Relaxed structures from a DFT study of Zr on Y's site in YOF (R-3m)

They can include metastable forms and reference structures, such as a clean host or a free molecule. Learned potentials proposed many of the starting structures, and made any amorphous part.

A periodic cell (F44O44Y43Zr, charge -3), relaxed in r2SCAN:
132
Lattice="-1.8981 -1.0959 12.5995 -11.3886 2.1917 -6.2998 3.7962 -10.9587 -6.2998" pbc="T T T"
O -7.458 -8.847 -10.593
O -5.691 -7.789 -8.554
O -7.578 -4.309 -8.55
Zr -7.775 -8.664 -8.341
Y -5.788 -5.581 -8.083
Y -3.815 -8.792 -8.03
F -1.904 -9.882 -6.988
F -3.818 -6.59 -6.988
F -9.49 -3.264 -6.973
F -7.579 -6.593 -6.936
F -9.38 1.037 -5.689
F -7.582 -8.776 -5.607
F -0.035 -8.75 -5.626
F -3.778 -8.733 -5.592
F -9.492 -5.476 -5.606
F -5.694 -5.482 -5.602
F -1.924 -5.479 -5.612
F -7.588 -2.19 -5.61
Y -5.706 -9.863 -4.599
Y -1.901 -9.85 -4.56
Y -7.601 -6.596 -4.588
Y -3.806 -6.573 -4.563
Y -0.013 -6.583 -4.555
Y -9.497 -3.283 -4.567
Y -5.698 -3.295 -4.575
Y -7.6 0.004 -4.573
Y 1.982 -9.915 -4.416
O -5.698 -7.672 -4.004
O -1.918 -7.653 -3.994
O 1.834 -7.603 -4.034
O -7.596 -4.391 -4.014
O -3.794 -4.378 -4.004
O -9.48 -1.108 -4.015
O -5.676 -1.106 -4.02
O -5.696 -9.862 -2.294
O -1.93 -9.855 -2.288
O -7.6 -6.581 -2.293
O -3.813 -6.57 -2.285
O -0.023 -6.548 -2.281
O -9.495 -3.29 -2.296
O -5.703 -3.298 -2.299
O -1.9 -3.284 -2.289
O -7.562 -0.021 -2.316
O -3.792 -0.001 -2.291
O -11.289 0.054 -2.259
O 1.77 -9.793 -1.994
Y 1.938 -7.668 -1.767
Y -9.505 -7.672 -1.722
Y -5.7 -7.677 -1.731
Y -1.89 -7.677 -1.728
Y -7.61 -4.389 -1.737
Y -3.799 -4.381 -1.727
Y 0.001 -4.386 -1.731
Y -9.481 -1.066 -1.74
Y -5.687 -1.106 -1.737
Y -1.89 -1.086 -1.724
F -7.588 -8.767 -0.695
F -3.805 -8.771 -0.683
F -9.497 -5.46 -0.702
F -5.703 -5.475 -0.696
F -1.913 -5.48 -0.682
F -7.588 -2.199 -0.698
F -3.814 -2.206 -0.706
F 0.004 -2.192 -0.694
F -0.107 -8.702 -0.614
F -9.355 1.013 -0.614
F -9.479 -7.624 0.622
F -1.939 -1.132 0.623
F -0.008 -10.961 0.693
F -5.671 -7.664 0.668
F -1.954 -7.66 0.72
F -7.594 -4.381 0.667
F -3.795 -4.391 0.672
F -0.005 -4.408 0.672
F -9.495 -1.142 0.7
F -5.711 -1.109 0.665
Y -0.007 -8.768 1.723
Y -5.681 -5.458 1.747
Y -11.379 -2.204 1.726
Y -7.588 -2.21 1.728
Y -3.81 -8.769 1.758
Y -7.618 -8.73 1.765
Y -9.502 -5.568 1.783
Y -1.908 -5.497 1.756
Y -0.047 -2.19 1.763
Y -3.734 -2.14 1.787
O -5.679 -9.868 2.297
O -1.899 -9.865 2.301
O 1.886 -9.862 2.291
O -3.809 -6.578 2.31
O -0.001 -6.583 2.291
O -7.524 -6.536 2.269
O -1.902 -3.366 2.271
O -9.493 -3.298 2.291
O -5.694 -3.287 2.286
O -11.382 -0.006 2.287
O -7.607 -0.007 2.276
O -3.888 0.017 2.266
O -3.789 -8.766 4.028
O -0.009 -8.762 4.015
O -5.705 -5.497 4.024
O -1.9 -5.474 4.021
O -11.391 -2.187 4.006
O -7.581 -2.194 3.994
O -3.867 -2.251 4.051
Y -1.866 -3.159 4.518
Y -7.586 0 4.548
Y -3.782 -0.047 4.53
Y -1.895 -9.862 4.595
Y -3.807 -6.559 4.575
Y -0.013 -6.555 4.572
Y -9.48 -3.274 4.555
Y -5.715 -3.328 4.565
Y -11.383 0.001 4.573
F 0.004 -10.962 5.611
F -1.905 -7.659 5.621
F -7.597 -4.384 5.641
F -3.793 -4.394 5.639
F 0.003 -4.354 5.596
F -9.437 -1.113 5.584
F -5.724 -1.103 5.635
F -1.882 -1.101 5.663
F -0.008 -6.548 6.964
F -5.687 -3.293 6.995
F -1.894 -3.287 6.991
F -7.592 0.008 6.99
Y -3.787 -4.376 8.029
Y -5.689 -1.091 8.03
Y -1.876 -1.089 8.01
O -1.902 -5.469 8.588
O -3.789 -2.187 8.588
O -1.889 -1.094 10.302

A periodic cell (F44O44Y43Zr, charge -3), relaxed in r2SCAN:
132
Lattice="-1.8981 -1.0959 12.5995 -11.3886 2.1917 -6.2998 3.7962 -10.9587 -6.2998" pbc="T T T"
O -7.605 -8.78 -10.259
O -7.614 -4.383 -8.609
O -5.884 -7.774 -8.497
Zr -7.621 -8.769 -8.182
Y -3.811 -8.708 -8.115
Y -5.614 -5.539 -8.125
F -1.888 -9.881 -6.981
F -7.63 -6.591 -7.01
F -9.505 -3.297 -7.007
F -3.829 -6.607 -6.921
F -7.597 -8.78 -5.729
F -7.589 -2.22 -5.651
F -9.533 1.105 -5.654
F -3.789 -8.779 -5.617
F 0.006 -8.793 -5.619
F -9.502 -5.491 -5.645
F -5.708 -5.489 -5.639
F -1.914 -5.498 -5.625
Y -1.907 -9.864 -4.588
Y 1.906 -9.885 -4.602
Y -7.61 -6.563 -4.616
Y -3.807 -6.582 -4.576
Y -0.009 -6.587 -4.602
Y -5.721 -3.311 -4.589
Y -7.566 -0.024 -4.589
Y -9.588 -3.244 -4.5
O -5.712 -7.686 -4.051
O -9.4 -1.05 -4.072
O -1.902 -7.679 -4.023
O 1.872 -7.709 -4.016
O -7.601 -4.397 -4.027
O -3.807 -4.394 -4.027
O -5.677 -1.122 -4.028
O -5.708 -9.874 -2.325
O -1.905 -9.874 -2.308
O 1.977 -9.919 -2.291
O -7.601 -6.597 -2.328
O -3.802 -6.589 -2.31
O -0.005 -6.585 -2.311
O -5.692 -3.295 -2.303
O -1.914 -3.297 -2.318
O -7.584 -0.015 -2.306
O -3.795 -0.018 -2.307
O -9.402 -3.347 -2.243
O -11.414 0.186 -2.185
Y -9.497 -7.666 -1.757
Y -5.708 -7.687 -1.777
Y -0.012 -4.395 -1.767
Y -9.566 -1.137 -1.803
Y -5.728 -1.084 -1.754
Y -1.903 -1.109 -1.751
Y -1.901 -7.684 -1.732
Y 1.919 -7.661 -1.741
Y -7.572 -4.412 -1.74
Y -3.809 -4.391 -1.731
F 0.037 -8.808 -0.751
F -7.595 -8.763 -0.718
F -3.816 -8.779 -0.726
F -9.499 -5.519 -0.684
F -5.699 -5.511 -0.711
F -1.902 -5.486 -0.714
F -7.579 -2.188 -0.684
F -3.799 -2.184 -0.706
F -0.027 -2.209 -0.716
F -9.491 1.085 -0.699
F -5.705 -7.687 0.584
F -1.881 -7.72 0.618
F -3.827 -4.372 0.637
F 0.005 -4.383 0.589
F -0.014 -10.978 0.661
F -9.524 -7.723 0.662
F -7.609 -4.377 0.658
F -9.499 -1.107 0.682
F -5.7 -1.087 0.677
F -1.894 -1.069 0.658
Y -0.021 -8.806 1.713
Y -9.535 -5.469 1.705
Y -11.395 -2.188 1.734
Y -7.598 -2.215 1.713
Y -3.842 -2.199 1.716
Y -9.495 1.083 1.672
Y -7.493 -8.725 1.777
Y -3.881 -8.714 1.779
Y -5.691 -5.592 1.778
Y -1.811 -5.425 1.779
Y 0.001 -2.316 1.787
O -5.694 -9.978 2.214
O -0.008 -6.69 2.231
O -7.718 -6.53 2.208
O -3.701 -6.531 2.213
O -2.002 -3.222 2.22
O -1.909 -9.88 2.273
O 1.912 -9.89 2.251
O -9.504 -3.281 2.283
O -5.722 -3.292 2.273
O -11.396 0.009 2.273
O -7.598 -0.005 2.27
O -3.789 0.019 2.286
O -3.721 -8.841 4.037
O 0.016 -8.781 3.981
O -2.013 -5.554 4.048
O -5.705 -5.382 4.034
O -11.403 -2.19 4.001
O -7.612 -2.184 3.999
O -3.805 -2.187 3.991
Y -1.87 -9.87 4.544
Y -3.909 -6.648 4.489
Y -0.026 -6.477 4.489
Y -1.829 -3.37 4.488
Y -5.689 -3.268 4.549
Y -7.606 0.001 4.547
Y -3.792 -0.038 4.543
Y -9.492 -3.314 4.562
Y -11.406 0.005 4.576
F -0.001 -10.973 5.595
F -1.884 -7.711 5.629
F -7.603 -4.387 5.599
F -3.808 -4.366 5.631
F -9.504 -1.097 5.589
F -5.687 -1.089 5.594
F -1.918 -1.068 5.6
F -0.005 -4.379 5.685
F -7.568 -0.02 6.934
F -0.02 -6.572 6.978
F -5.71 -3.283 6.974
F -1.896 -3.282 6.979
Y -3.813 -4.388 7.989
Y -5.708 -1.089 8.026
Y -1.899 -1.107 7.993
O -1.912 -5.485 8.566
O -3.798 -2.199 8.567
O -1.908 -1.104 10.287

A periodic cell (F44O44Y43Zr, charge -2, atomic moments summing to 0.6 μB), relaxed in r2SCAN:
132
Lattice="-1.8981 -1.0959 12.5995 -11.3886 2.1917 -6.2998 3.7962 -10.9587 -6.2998" pbc="T T T"
O -7.588 -8.904 -10.341
O -7.59 -4.33 -8.558
O -5.653 -7.809 -8.509
Zr -7.584 -8.561 -8.223
Y -5.765 -5.548 -8.088
Y -3.762 -8.833 -8.017
F -1.882 -9.899 -6.973
F -3.812 -6.611 -6.983
F -9.49 -3.307 -6.98
F -7.582 -6.615 -6.943
F -7.596 -8.785 -5.728
F -3.765 -8.777 -5.594
F -0.006 -8.794 -5.612
F -9.479 -5.511 -5.623
F -5.699 -5.505 -5.616
F -1.916 -5.502 -5.609
F -7.581 -2.207 -5.613
F -9.483 1.085 -5.63
Y -1.881 -9.884 -4.55
Y -7.596 -6.593 -4.565
Y -3.805 -6.6 -4.57
Y -0.016 -6.593 -4.566
Y -5.705 -3.315 -4.572
Y -7.58 0.009 -4.565
Y 1.976 -9.854 -4.512
Y -9.531 -3.283 -4.527
O -5.705 -7.702 -4.018
O -1.905 -7.691 -3.998
O 1.829 -7.661 -4.031
O -7.593 -4.409 -4.008
O -3.798 -4.41 -4.006
O -9.422 -1.079 -4.036
O -5.681 -1.122 -4.01
O -5.699 -9.882 -2.297
O -1.913 -9.889 -2.281
O -7.589 -6.603 -2.292
O -3.801 -6.604 -2.295
O 0.006 -6.604 -2.281
O -9.433 -3.328 -2.256
O -5.688 -3.313 -2.291
O -1.9 -3.31 -2.289
O -7.573 -0.035 -2.3
O -3.788 -0.022 -2.282
O 1.869 -10.008 -2.192
O -11.391 0.213 -2.242
Y 1.973 -7.738 -1.774
Y -9.566 -1.095 -1.77
Y -9.496 -7.686 -1.745
Y -5.697 -7.702 -1.731
Y -1.881 -7.693 -1.725
Y -7.588 -4.406 -1.723
Y -3.792 -4.41 -1.732
Y 0.006 -4.423 -1.735
Y -5.701 -1.126 -1.736
Y -1.89 -1.115 -1.716
F -7.595 -8.78 -0.685
F -3.799 -8.79 -0.689
F 0.005 -8.805 -0.694
F -9.49 -5.512 -0.677
F -5.682 -5.505 -0.69
F -1.905 -5.508 -0.688
F -7.583 -2.2 -0.679
F -3.803 -2.216 -0.693
F -0.003 -2.222 -0.681
F -9.407 1.034 -0.645
F -9.49 -7.701 0.641
F -0.006 -4.426 0.642
F -0.033 -10.977 0.707
F -5.686 -7.695 0.671
F -1.899 -7.7 0.681
F -7.592 -4.404 0.678
F -3.791 -4.401 0.675
F -9.496 -1.138 0.703
F -5.694 -1.107 0.689
F -1.908 -1.108 0.673
Y -3.805 -8.778 1.746
Y 0.001 -8.8 1.726
Y -5.664 -5.493 1.735
Y -11.381 -2.222 1.746
Y -7.607 -2.224 1.728
Y -3.809 -2.186 1.737
Y -9.498 1.071 1.695
Y -7.663 -8.756 1.777
Y -9.49 -5.571 1.776
Y -1.853 -5.47 1.788
Y -0.002 -2.304 1.772
O -5.699 -9.864 2.302
O -1.905 -9.885 2.301
O 1.912 -9.9 2.278
O 0.002 -6.66 2.272
O -7.521 -6.565 2.259
O -3.784 -6.599 2.294
O -9.492 -3.318 2.298
O -5.707 -3.306 2.283
O -1.967 -3.271 2.271
O -11.386 -0.005 2.288
O -7.599 -0.018 2.285
O -3.786 -0.003 2.313
O -3.78 -8.793 4.023
O 0.007 -8.787 4.005
O -5.704 -5.505 4.012
O -11.393 -2.199 4.014
O -7.588 -2.207 4.009
O -3.818 -2.232 4.003
O -1.954 -5.521 4.051
Y 0.003 -6.53 4.544
Y -1.827 -3.288 4.536
Y -1.88 -9.873 4.577
Y -3.82 -6.598 4.573
Y -9.489 -3.292 4.578
Y -5.694 -3.332 4.562
Y -3.824 -0.073 4.587
Y -11.396 -0.009 4.58
Y -7.601 -0.019 4.556
F 0.008 -10.972 5.623
F -1.896 -7.697 5.627
F -7.585 -4.41 5.622
F -3.802 -4.396 5.632
F -9.481 -1.102 5.612
F -5.712 -1.132 5.631
F 0.002 -4.366 5.661
F -1.998 -1.182 5.67
F 0.001 -6.579 6.983
F -5.694 -3.312 6.997
F -1.892 -3.341 7.015
F -7.583 -0.009 6.984
Y -3.794 -4.4 8.032
Y -5.693 -1.117 8.05
Y -1.888 -1.126 8
O -1.903 -5.504 8.6
O -3.791 -2.213 8.596
O -1.899 -1.117 10.308

A periodic cell (F22O22Y21Zr, charge +1), relaxed in HSE06:
66
Lattice="7.5924 -6.5752 0 -7.5924 -2.1917 6.2998 -1.8981 -7.6711 -6.2998" pbc="T T T"
F -0.027 -8.76 -5.595
Y 3.78 -13.143 -4.588
Y -1.902 -9.873 -4.581
Y 1.886 -9.86 -4.543
O 3.783 -10.99 -3.981
O -0.031 -10.947 -3.968
O 1.869 -7.652 -3.978
O -1.904 -7.665 -3.946
O 0 -13.151 -2.287
O -5.701 -9.862 -2.295
O 1.908 -9.865 -2.286
O 5.694 -9.855 -2.307
O -1.895 -9.689 -2.261
O -3.646 -6.661 -2.261
O -0.151 -6.665 -2.265
Zr -1.899 -7.672 -1.864
Y 5.693 -7.658 -1.755
Y -3.82 -10.957 -1.725
Y 0.02 -10.953 -1.723
Y 3.82 -10.949 -1.726
Y -5.697 -7.689 -1.727
Y 1.906 -7.686 -1.726
Y -0.013 -4.375 -1.732
F 1.949 -12.076 -0.731
F -5.702 -12.042 -0.682
F -1.907 -11.999 -0.722
F -7.587 -8.766 -0.682
F -3.788 -8.768 -0.704
F -0.001 -8.764 -0.696
F 3.801 -8.769 -0.691
F -1.895 -5.483 -0.709
F 1.844 -5.508 -0.734
F -0.006 -2.2 -0.689
F -1.9 -7.666 0.569
F -1.901 -14.244 0.686
F -3.816 -10.97 0.716
F 0.021 -10.993 0.683
F -5.698 -7.677 0.687
F 1.921 -7.66 0.702
F 5.711 -7.661 0.701
F -3.779 -4.372 0.7
F 0.001 -4.374 0.692
F 3.758 -4.385 0.69
Y -1.9 -12.057 1.744
Y -7.585 -8.763 1.713
Y -3.794 -8.766 1.735
Y 0.002 -8.764 1.728
Y -1.898 -5.48 1.739
Y 3.801 -8.763 1.752
Y -5.688 -5.483 1.751
Y 1.892 -5.478 1.758
O -1.892 -9.855 2.277
O 1.901 -9.863 2.292
O -7.59 -6.61 2.319
O -3.786 -6.583 2.288
O -0.011 -6.577 2.288
O 3.82 -6.55 2.326
O -1.868 -3.275 2.327
O -3.798 -8.771 4.001
O -0.004 -8.761 4
O -5.701 -5.482 4
O -1.908 -5.475 4.006
Y -0.009 -6.572 4.548
Y -5.705 -3.29 4.549
Y -3.802 -6.576 4.551
F -1.91 -7.665 5.625

A periodic cell (F22O22Y21Zr, net moment 1 μB), relaxed in HSE06:
66
Lattice="7.5924 -6.5752 0 -7.5924 -2.1917 6.2998 -1.8981 -7.6711 -6.2998" pbc="T T T"
F -0.004 -8.761 -5.605
Y -1.9 -9.857 -4.556
Y 3.801 -13.138 -4.547
Y 1.893 -9.852 -4.549
O 3.783 -10.971 -3.987
O -0.016 -10.945 -3.985
O -1.903 -7.686 -4.015
O 1.893 -7.653 -3.997
O -0.013 -13.135 -2.284
O -5.71 -9.856 -2.299
O 1.911 -9.861 -2.299
O 5.692 -9.836 -2.291
O -1.898 -9.724 -2.292
O -3.782 -6.646 -2.241
O -0.014 -6.649 -2.247
Zr -1.898 -7.55 -1.848
Y 3.813 -10.966 -1.744
Y -3.792 -10.912 -1.731
Y -0.007 -10.912 -1.732
Y -5.714 -7.677 -1.72
Y 1.918 -7.684 -1.729
Y 5.697 -7.65 -1.746
Y -0.016 -4.387 -1.742
F -5.692 -12.034 -0.685
F -1.907 -11.997 -0.715
F 1.913 -12.038 -0.699
F -7.6 -8.763 -0.671
F -3.845 -8.782 -0.661
F 0.051 -8.78 -0.658
F 3.795 -8.773 -0.683
F -1.896 -5.482 -0.693
F 1.879 -5.473 -0.703
F -0.001 -2.191 -0.688
F -1.9 -7.647 0.609
F -1.893 -14.216 0.685
F -3.797 -10.976 0.717
F -0.004 -10.988 0.701
F 5.689 -7.662 0.69
F -5.717 -7.649 0.701
F 1.926 -7.642 0.708
F -3.778 -4.377 0.698
F -0.009 -4.378 0.691
F 3.777 -4.374 0.693
Y -3.793 -8.757 1.729
Y -0.005 -8.756 1.722
Y -5.693 -5.474 1.749
Y -1.9 -12.059 1.761
Y -7.602 -8.755 1.755
Y 3.794 -8.754 1.751
Y -1.9 -5.47 1.755
Y 1.898 -5.468 1.759
O 1.892 -9.856 2.287
O -1.895 -9.846 2.285
O -7.585 -6.583 2.322
O -3.789 -6.572 2.296
O -0.009 -6.569 2.294
O 3.805 -6.552 2.315
O -1.888 -3.27 2.317
O -3.786 -8.757 4.011
O -0.003 -8.754 4.005
O -5.697 -5.473 4.005
O -1.9 -5.464 4.011
Y -3.797 -6.563 4.561
Y -0.007 -6.56 4.555
Y -5.704 -3.284 4.553
F -1.896 -7.653 5.636

A periodic cell (F22O22Y21Zr, charge -1), relaxed in HSE06:
66
Lattice="7.5924 -6.5752 0 -7.5924 -2.1917 6.2998 -1.8981 -7.6711 -6.2998" pbc="T T T"
F -0.006 -8.762 -5.616
Y -1.902 -9.893 -4.564
Y 1.873 -9.828 -4.551
Y 3.864 -13.096 -4.506
O -0.022 -10.954 -3.986
O 3.721 -10.925 -4.024
O -1.901 -7.769 -4.044
O 1.888 -7.642 -3.996
O -0.02 -13.132 -2.284
O -5.717 -9.865 -2.299
O 1.912 -9.868 -2.302
O 5.69 -9.775 -2.263
O -1.895 -9.708 -2.283
O -3.832 -6.693 -2.207
O 0.038 -6.693 -2.214
Zr -1.898 -7.423 -1.944
Y 3.869 -11.008 -1.789
Y -0.074 -4.427 -1.786
Y -3.778 -10.893 -1.719
Y -0.005 -10.896 -1.724
Y -5.736 -7.69 -1.708
Y 1.942 -7.708 -1.727
Y 5.699 -7.634 -1.736
F -5.692 -12.033 -0.688
F -1.907 -11.995 -0.716
F 1.914 -12.034 -0.697
F -7.61 -8.764 -0.67
F 3.794 -8.774 -0.671
F 1.878 -5.472 -0.7
F 0.004 -2.196 -0.685
F -3.875 -8.807 -0.641
F 0.082 -8.798 -0.636
F -1.898 -5.51 -0.645
F -1.891 -14.209 0.642
F -1.9 -7.663 0.606
F -3.795 -10.974 0.712
F -0.008 -10.982 0.697
F 5.687 -7.664 0.689
F -5.718 -7.643 0.7
F 1.933 -7.634 0.714
F -3.762 -4.378 0.696
F -0.018 -4.396 0.685
F 3.766 -4.374 0.684
Y -3.798 -8.767 1.723
Y -0.019 -8.77 1.713
Y -5.673 -5.462 1.739
Y -1.902 -12.114 1.8
Y -7.663 -8.708 1.795
Y 3.802 -8.741 1.751
Y -1.9 -5.479 1.765
Y 1.914 -5.471 1.752
O -1.899 -9.845 2.29
O 1.895 -9.845 2.282
O -3.78 -6.577 2.299
O -0.008 -6.575 2.29
O 3.808 -6.551 2.32
O -7.526 -6.529 2.29
O -1.891 -3.276 2.324
O 0.002 -8.75 4.004
O -3.783 -8.749 4.016
O -5.691 -5.471 4.004
O -1.9 -5.461 4.017
Y -0.008 -6.556 4.546
Y -3.811 -6.561 4.569
Y -5.709 -3.298 4.554
F -1.891 -7.642 5.64

A periodic cell (F22O22Y21Zr, charge -2, net moment 1 μB), relaxed in HSE06:
66
Lattice="7.5924 -6.5752 0 -7.5924 -2.1917 6.2998 -1.8981 -7.6711 -6.2998" pbc="T T T"
F 0.072 -8.825 -5.685
Y -1.904 -9.898 -4.581
Y 1.874 -9.842 -4.573
Y 3.903 -13.132 -4.431
O -1.81 -7.785 -4.234
O -0.016 -10.969 -3.998
O 3.723 -10.899 -4.045
O 1.9 -7.654 -4.01
O -0.033 -13.137 -2.289
O -5.721 -9.881 -2.294
O 1.889 -9.864 -2.326
O -1.882 -9.767 -2.31
O 5.697 -9.774 -2.258
O 0.023 -6.678 -2.256
O -3.979 -6.533 -2.129
Zr -2.012 -7.49 -2.005
Y 3.843 -10.975 -1.786
Y -0.098 -4.469 -1.789
Y -3.774 -10.899 -1.747
Y -0.013 -10.905 -1.732
Y -5.749 -7.685 -1.718
Y 1.895 -7.7 -1.744
Y 5.684 -7.633 -1.726
F -5.646 -12.063 -0.723
F -1.922 -12 -0.732
F -7.622 -8.775 -0.678
F -3.809 -8.766 -0.703
F 3.765 -8.77 -0.684
F -1.911 -5.514 -0.651
F 1.864 -5.488 -0.707
F -0.008 -2.185 -0.684
F 1.804 -11.979 -0.629
F 0.111 -8.836 -0.616
F -1.888 -14.177 0.622
F -0.072 -10.972 0.74
F -3.797 -10.933 0.678
F -5.696 -7.657 0.678
F -1.906 -7.681 0.689
F 5.643 -7.697 0.68
F 1.921 -7.64 0.715
F -3.779 -4.378 0.693
F -0.02 -4.406 0.675
F 3.745 -4.382 0.671
Y -3.797 -8.768 1.726
Y -0.037 -8.774 1.715
Y -5.686 -5.46 1.739
Y -1.906 -5.5 1.741
Y 1.914 -5.479 1.747
Y -1.907 -12.125 1.801
Y -7.656 -8.725 1.785
Y 3.799 -8.74 1.752
O 1.884 -9.852 2.283
O -1.921 -9.85 2.313
O -3.799 -6.572 2.3
O -0.005 -6.578 2.289
O 3.778 -6.572 2.323
O -7.526 -6.534 2.289
O -1.905 -3.301 2.306
O -0.007 -8.758 4
O -3.801 -8.747 4.011
O -5.697 -5.476 4.013
O -1.898 -5.48 3.995
Y -3.812 -6.565 4.572
Y -0.018 -6.564 4.55
Y -5.716 -3.307 4.558
F -1.893 -7.653 5.634

A periodic cell (F22O22Y21Zr, charge -3), relaxed in HSE06:
66
Lattice="7.5924 -6.5752 0 -7.5924 -2.1917 6.2998 -1.8981 -7.6711 -6.2998" pbc="T T T"
F -0.001 -8.789 -5.614
Y 1.907 -9.859 -4.556
Y 3.81 -13.256 -4.484
Y -1.994 -9.849 -4.524
O 3.778 -10.997 -3.988
O 0.015 -10.924 -3.97
O 1.878 -7.675 -3.983
O -1.787 -7.634 -4.049
O 0.017 -13.169 -2.286
O -5.756 -9.895 -2.269
O 1.921 -9.865 -2.276
O 5.701 -9.84 -2.328
O -0.158 -6.648 -2.271
O -1.774 -9.858 -2.224
O 3.66 -6.632 -2.233
O -3.672 -6.481 -2.181
Zr -2.094 -7.816 -1.941
Y -3.797 -10.862 -1.783
Y -5.626 -7.717 -1.77
Y 0.05 -11.011 -1.713
Y 3.85 -10.888 -1.695
Y 1.802 -7.687 -1.71
Y -0.042 -4.399 -1.712
F -5.697 -12.052 -0.673
F 1.925 -12.082 -0.712
F -1.886 -12.042 -0.682
F -7.56 -8.765 -0.659
F 3.826 -8.759 -0.674
F 1.815 -5.508 -0.699
F -0.032 -2.201 -0.672
F -3.771 -8.767 -0.64
F 0.038 -8.83 -0.622
F -1.883 -5.298 -0.58
F -1.918 -7.646 0.476
F -1.899 -14.263 0.675
F -3.822 -10.976 0.688
F 0.019 -11.032 0.682
F -5.674 -7.674 0.671
F 1.94 -7.673 0.687
F 5.695 -7.667 0.658
F 3.771 -4.378 0.664
F -3.881 -4.338 0.689
F 0.064 -4.321 0.716
Y -1.917 -12.113 1.721
Y -7.536 -8.759 1.719
Y 1.915 -5.426 1.741
Y 3.832 -8.752 1.781
Y -3.683 -8.69 1.826
Y -0.102 -8.697 1.792
Y -1.901 -5.615 1.789
Y -5.731 -5.431 1.765
O -1.895 -9.989 2.209
O -3.906 -6.499 2.246
O 0.1 -6.513 2.234
O 1.877 -9.845 2.309
O -7.595 -6.613 2.317
O 3.757 -6.529 2.289
O -1.914 -3.373 2.266
O -5.718 -5.506 4.023
O 0.089 -8.811 4.064
O -1.89 -5.354 4.06
Y -1.908 -9.727 4.466
Y -3.684 -6.626 4.491
Y -0.096 -6.621 4.489
Y -5.698 -3.337 4.574
F -1.909 -7.674 5.716

A periodic cell (F22O22Y21Zr, charge -3, net moment 2 μB), relaxed in HSE06:
66
Lattice="7.5924 -6.5752 0 -7.5924 -2.1917 6.2998 -1.8981 -7.6711 -6.2998" pbc="T T T"
F 0.036 -8.791 -5.612
Y 1.91 -9.85 -4.553
Y 3.825 -13.178 -4.483
Y -1.923 -9.871 -4.543
O -1.872 -7.688 -4.141
O 0.014 -10.951 -4.005
O 3.795 -10.958 -3.988
O 1.899 -7.686 -4
O 0.009 -13.148 -2.289
O -5.71 -9.861 -2.284
O -1.876 -9.912 -2.293
O 1.905 -9.887 -2.287
O 5.702 -9.848 -2.287
O 0.028 -6.551 -2.284
O 3.682 -6.636 -2.237
O -3.868 -6.532 -2.247
Zr -1.931 -7.664 -1.832
Y -0.006 -10.965 -1.735
Y -3.788 -10.894 -1.739
Y 3.834 -10.949 -1.719
Y -5.705 -7.678 -1.721
Y 1.841 -7.701 -1.728
Y -0.016 -4.386 -1.724
F -5.695 -12.067 -0.674
F -1.881 -12.048 -0.668
F 1.881 -12.048 -0.663
F -7.588 -8.774 -0.662
F -3.804 -8.757 -0.664
F -0.019 -8.775 -0.686
F 3.789 -8.787 -0.675
F -1.9 -5.465 -0.672
F 1.894 -5.464 -0.653
F 0.006 -2.194 -0.659
F -1.901 -7.662 0.575
F -1.905 -14.239 0.68
F -3.813 -10.978 0.68
F 0 -10.956 0.68
F -5.715 -7.674 0.687
F 1.909 -7.68 0.679
F 5.665 -7.684 0.685
F -3.81 -4.373 0.682
F -0.001 -4.364 0.692
F 3.827 -4.384 0.708
Y -1.904 -12.105 1.74
Y 3.794 -8.782 1.741
Y 1.944 -5.456 1.738
Y -7.58 -8.778 1.761
Y -3.691 -8.698 1.81
Y -0.119 -8.696 1.806
Y -1.899 -5.604 1.809
Y -5.741 -5.441 1.751
O -1.908 -9.986 2.242
O -3.908 -6.507 2.25
O 0.111 -6.509 2.247
O 1.898 -9.854 2.302
O -7.599 -6.58 2.298
O 3.797 -6.589 2.306
O -1.917 -3.29 2.294
O -5.709 -5.494 4.011
O 0.1 -8.828 4.056
O -1.89 -5.353 4.06
Y -1.904 -9.74 4.493
Y -3.689 -6.637 4.492
Y -0.102 -6.633 4.494
Y -5.669 -3.33 4.57
F -1.898 -7.676 5.71

A periodic cell (F22O22Y21Zr, charge +1), relaxed in DD-RSH-CAM:
66
Lattice="7.5924 -6.5752 0 -7.5924 -2.1917 6.2998 -1.8981 -7.6711 -6.2998" pbc="T T T"
F -0.028 -8.76 -5.592
Y 3.78 -13.144 -4.589
Y -1.901 -9.872 -4.583
Y 1.887 -9.861 -4.543
O 3.783 -10.993 -3.979
O -0.032 -10.946 -3.967
O 1.867 -7.652 -3.976
O -1.904 -7.665 -3.939
O 0 -13.151 -2.288
O -5.7 -9.862 -2.296
O 1.907 -9.865 -2.287
O 5.694 -9.856 -2.308
O -1.895 -9.68 -2.262
O -3.638 -6.665 -2.262
O -0.16 -6.669 -2.266
Zr -1.899 -7.672 -1.869
Y 5.693 -7.658 -1.756
Y -3.821 -10.957 -1.725
Y 0.02 -10.953 -1.723
Y 3.819 -10.948 -1.726
Y -5.697 -7.69 -1.727
Y 1.906 -7.686 -1.726
Y -0.014 -4.375 -1.732
F 1.951 -12.077 -0.734
F -5.701 -12.042 -0.683
F -1.907 -11.997 -0.724
F -7.587 -8.766 -0.682
F -3.787 -8.767 -0.706
F -0.001 -8.763 -0.698
F 3.801 -8.77 -0.692
F -1.895 -5.483 -0.711
F 1.842 -5.509 -0.737
F -0.006 -2.201 -0.689
F -1.9 -7.666 0.564
F -1.902 -14.245 0.688
F -3.817 -10.969 0.718
F 0.022 -10.993 0.683
F -5.699 -7.677 0.687
F 1.921 -7.66 0.703
F 5.712 -7.661 0.703
F -3.778 -4.372 0.701
F 0 -4.373 0.693
F 3.758 -4.385 0.692
Y -1.9 -12.056 1.745
Y -7.585 -8.763 1.712
Y -3.796 -8.766 1.736
Y 0.003 -8.764 1.73
Y -1.898 -5.479 1.74
Y 3.801 -8.763 1.753
Y -5.688 -5.483 1.751
Y 1.892 -5.478 1.759
O -1.893 -9.854 2.278
O 1.901 -9.863 2.293
O -7.59 -6.612 2.321
O -3.786 -6.583 2.288
O -0.011 -6.577 2.289
O 3.822 -6.549 2.328
O -1.867 -3.273 2.328
O -3.798 -8.771 4
O -0.004 -8.762 4
O -5.701 -5.482 3.999
O -1.907 -5.475 4.005
Y -3.802 -6.575 4.55
Y -0.009 -6.573 4.547
Y -5.705 -3.29 4.548
F -1.91 -7.666 5.625
